Relaxed structures: TiSnS4

In TiSnS4, one Sn atom in 4 was replaced by Ga or Bi. All runs used one cell of 24 atoms, in which the atoms and the lattice relaxed.

Ga substituting for Sn in TiSnS4 (P3m1), 1 in 4, spin-polarized, relaxed in PBE+D3(BJ) (VASP):
{"group": "P3m1", "cell": {"a": 7.021, "c": 11.134}, "sites": [["Ga", "1a", 0, 0, 0.3771], ["S", "1a", 0, 0, 0.7503], ["S", "1b", "1/3", "2/3", 0.5162], ["S", "1b", "1/3", "2/3", 0.9945], ["S", "1c", "2/3", "1/3", 0.2396], ["S", "3d", 0.1618, 0.3236, 0.2454], ["S", "3d", 0.3234, 0.1617, 0.5106], ["S", "3d", 0.3328, 0.1664, 0.9942], ["S", "3d", 0.5004, 0.0007, 0.7503], ["Sn", "3d", 0.5, 0.0001, 0.3776], ["Ti", "1c", "2/3", "1/3", 0.8723], ["Ti", "3d", 0.1669, 0.3338, 0.872]]}

Bi substituting for Sn in TiSnS4 (P3m1), 1 in 4, spin-polarized, relaxed in PBE+D3(BJ) (VASP):
{"group": "P3m1", "cell": {"a": 7.127, "c": 11.447}, "sites": [["Bi", "1a", 0, 0, 0.3763], ["S", "1a", 0, 0, 0.7556], ["S", "1b", "1/3", "2/3", 0.51], ["S", "1b", "1/3", "2/3", 0.9892], ["S", "1c", "2/3", "1/3", 0.2453], ["S", "3d", 0.1748, 0.3495, 0.2397], ["S", "3d", 0.33, 0.165, 0.9902], ["S", "3d", 0.3487, 0.1743, 0.5145], ["S", "3d", 0.5015, 0.0029, 0.7559], ["Sn", "3d", 0, 0.5, 0.3773], ["Ti", "1c", "2/3", "1/3", 0.8878], ["Ti", "3d", 0.17, 0.3401, 0.8675]]}
